Relaxed structures: Hf5TiN6

In Hf5TiN6, one Ti atom in 4 was replaced by V, Zr or Sn. All runs used one cell of 48 atoms, in which the atoms and the lattice relaxed.

V substituting for Ti in Hf5TiN6 (P-6m2), 1 in 4, relaxed in r2SCAN:
{"group": "P-6m2", "cell": {"a": 6.217, "c": 16.134}, "sites": [["Hf", "1c", "1/3", "2/3", 0], ["Hf", "2h", "1/3", "2/3", 0.3383], ["Hf", "2i", "2/3", "1/3", 0.1694], ["Hf", "3j", 0.3331, 0.1665, 0], ["Hf", "6n", 0.1666, 0.3331, 0.1694], ["Hf", "6n", 0.3336, 0.1668, 0.3383], ["N", "2g", 0, 0, 0.0844], ["N", "2g", 0, 0, 0.2534], ["N", "2g", 0, 0, 0.4216], ["N", "6n", 0.0007, 0.5003, 0.2533], ["N", "6n", 0.5, 0.0001, 0.0845], ["N", "6n", 0.5009, 0.0019, 0.4217], ["Ti", "3k", 0.1667, 0.3334, 0.5], ["V", "1f", "2/3", "1/3", 0.5]]}

V substituting for Ti in Hf5TiN6 (P-6m2), 1 in 4, relaxed in PBEsol:
{"group": "P-6m2", "cell": {"a": 6.184, "c": 16.019}, "sites": [["Hf", "1c", "1/3", "2/3", 0], ["Hf", "2h", "1/3", "2/3", 0.3387], ["Hf", "2i", "2/3", "1/3", 0.1694], ["Hf", "3j", 0.3332, 0.1666, 0], ["Hf", "6n", 0.1666, 0.3331, 0.1695], ["Hf", "6n", 0.3336, 0.1668, 0.3385], ["N", "2g", 0, 0, 0.0845], ["N", "2g", 0, 0, 0.2536], ["N", "2g", 0, 0, 0.4221], ["N", "6n", 0.0008, 0.5004, 0.2536], ["N", "6n", 0.5, 0.0001, 0.0845], ["N", "6n", 0.5014, 0.0029, 0.4224], ["Ti", "3k", 0.1663, 0.3327, 0.5], ["V", "1f", "2/3", "1/3", 0.5]]}

V substituting for Ti in Hf5TiN6 (P-6m2), 1 in 4, relaxed in HSE06:
{"group": "P-6m2", "cell": {"a": 6.215, "c": 16.064}, "sites": [["Hf", "1c", "1/3", "2/3", 0], ["Hf", "2h", "1/3", "2/3", 0.3384], ["Hf", "2i", "2/3", "1/3", 0.1695], ["Hf", "3j", 0.3329, 0.1665, 0], ["Hf", "6n", 0.1665, 0.333, 0.1696], ["Hf", "6n", 0.3336, 0.1668, 0.3385], ["N", "2g", 0, 0, 0.0845], ["N", "2g", 0, 0, 0.2537], ["N", "2g", 0, 0, 0.4221], ["N", "6n", 0.0007, 0.5003, 0.2535], ["N", "6n", 0.5001, 0.0002, 0.0845], ["N", "6n", 0.5003, 0.0006, 0.422], ["Ti", "3k", 0.1668, 0.3337, 0.5], ["V", "1f", "2/3", "1/3", 0.5]]}

Zr substituting for Ti in Hf5TiN6 (P-6m2), 1 in 4, relaxed in r2SCAN:
{"group": "P-6m2", "cell": {"a": 6.246, "c": 16.188}, "sites": [["Hf", "1c", "1/3", "2/3", 0], ["Hf", "2h", "1/3", "2/3", 0.3369], ["Hf", "2i", "2/3", "1/3", 0.1684], ["Hf", "3j", 0.3335, 0.1668, 0], ["Hf", "6n", 0.1668, 0.3335, 0.1684], ["Hf", "6n", 0.3325, 0.1662, 0.3365], ["N", "2g", 0, 0, 0.084], ["N", "2g", 0, 0, 0.2521], ["N", "2g", 0, 0, 0.4202], ["N", "6n", 0.0001, 0.5001, 0.084], ["N", "6n", 0.0068, 0.5034, 0.4193], ["N", "6n", 0.5003, 0.0005, 0.252], ["Ti", "3k", 0.166, 0.3319, 0.5], ["Zr", "1f", "2/3", "1/3", 0.5]]}

Zr substituting for Ti in Hf5TiN6 (P-6m2), 1 in 4, relaxed in PBEsol:
{"group": "P-6m2", "cell": {"a": 6.213, "c": 16.075}, "sites": [["Hf", "1c", "1/3", "2/3", 0], ["Hf", "2h", "1/3", "2/3", 0.3369], ["Hf", "2i", "2/3", "1/3", 0.1684], ["Hf", "3j", 0.3334, 0.1667, 0], ["Hf", "6n", 0.1667, 0.3335, 0.1684], ["Hf", "6n", 0.3323, 0.1662, 0.3368], ["N", "2g", 0, 0, 0.0841], ["N", "2g", 0, 0, 0.2523], ["N", "2g", 0, 0, 0.4208], ["N", "6n", 0.0001, 0.5001, 0.0841], ["N", "6n", 0.0072, 0.5036, 0.4197], ["N", "6n", 0.5004, 0.0007, 0.2521], ["Ti", "3k", 0.1665, 0.3331, 0.5], ["Zr", "1f", "2/3", "1/3", 0.5]]}

Zr substituting for Ti in Hf5TiN6 (P-6m2), 1 in 4, relaxed in HSE06:
{"group": "P-6m2", "cell": {"a": 6.244, "c": 16.118}, "sites": [["Hf", "1c", "1/3", "2/3", 0], ["Hf", "2h", "1/3", "2/3", 0.3372], ["Hf", "2i", "2/3", "1/3", 0.1685], ["Hf", "3j", 0.3336, 0.1668, 0], ["Hf", "6n", 0.1667, 0.3335, 0.1685], ["Hf", "6n", 0.3326, 0.1663, 0.3368], ["N", "2g", 0, 0, 0.0841], ["N", "2g", 0, 0, 0.2525], ["N", "2g", 0, 0, 0.4208], ["N", "6n", 0.0002, 0.5001, 0.0841], ["N", "6n", 0.0071, 0.5035, 0.4197], ["N", "6n", 0.5002, 0.0004, 0.2522], ["Ti", "3k", 0.1661, 0.3322, 0.5], ["Zr", "1f", "2/3", "1/3", 0.5]]}

Sn substituting for Ti in Hf5TiN6 (P-6m2), 1 in 4, relaxed in r2SCAN:
{"group": "P-6m2", "cell": {"a": 6.246, "c": 16.234}, "sites": [["Hf", "1c", "1/3", "2/3", 0], ["Hf", "2h", "1/3", "2/3", 0.3347], ["Hf", "2i", "2/3", "1/3", 0.1686], ["Hf", "3j", 0.3339, 0.1669, 0], ["Hf", "6n", 0.1667, 0.3333, 0.1679], ["Hf", "6n", 0.3316, 0.1658, 0.3351], ["N", "2g", 0, 0, 0.0839], ["N", "2g", 0, 0, 0.2513], ["N", "2g", 0, 0, 0.42], ["N", "6n", 0.0001, 0.5001, 0.0839], ["N", "6n", 0.0003, 0.5001, 0.2514], ["N", "6n", 0.0036, 0.5018, 0.4182], ["Sn", "1f", "2/3", "1/3", 0.5], ["Ti", "3k", 0.1659, 0.3318, 0.5]]}

Sn substituting for Ti in Hf5TiN6 (P-6m2), 1 in 4, relaxed in PBEsol:
{"group": "P-6m2", "cell": {"a": 6.218, "c": 16.118}, "sites": [["Hf", "1c", "1/3", "2/3", 0], ["Hf", "2h", "1/3", "2/3", 0.334], ["Hf", "2i", "2/3", "1/3", 0.1687], ["Hf", "3j", 0.3338, 0.1669, 0], ["Hf", "6n", 0.1666, 0.3333, 0.1679], ["Hf", "6n", 0.3315, 0.1657, 0.3357], ["N", "2g", 0, 0, 0.0839], ["N", "2g", 0, 0, 0.2515], ["N", "2g", 0, 0, 0.4205], ["N", "6n", 0.0001, 0.5001, 0.0839], ["N", "6n", 0.0075, 0.5038, 0.4183], ["N", "6n", 0.5002, 0.0005, 0.2515], ["Sn", "1f", "2/3", "1/3", 0.5], ["Ti", "3k", 0.1672, 0.3344, 0.5]]}

Sn substituting for Ti in Hf5TiN6 (P-6m2), 1 in 4, relaxed in HSE06:
{"group": "P-6m2", "cell": {"a": 6.243, "c": 16.157}, "sites": [["Hf", "1c", "1/3", "2/3", 0], ["Hf", "2h", "1/3", "2/3", 0.3349], ["Hf", "2i", "2/3", "1/3", 0.1688], ["Hf", "3j", 0.3339, 0.1669, 0], ["Hf", "6n", 0.1667, 0.3334, 0.168], ["Hf", "6n", 0.3317, 0.1659, 0.3355], ["N", "2g", 0, 0, 0.084], ["N", "2g", 0, 0, 0.2515], ["N", "2g", 0, 0, 0.4207], ["N", "6n", 0.0001, 0.5001, 0.084], ["N", "6n", 0.0003, 0.5002, 0.2517], ["N", "6n", 0.0027, 0.5014, 0.419], ["Sn", "1f", "2/3", "1/3", 0.5], ["Ti", "3k", 0.166, 0.332, 0.5]]}
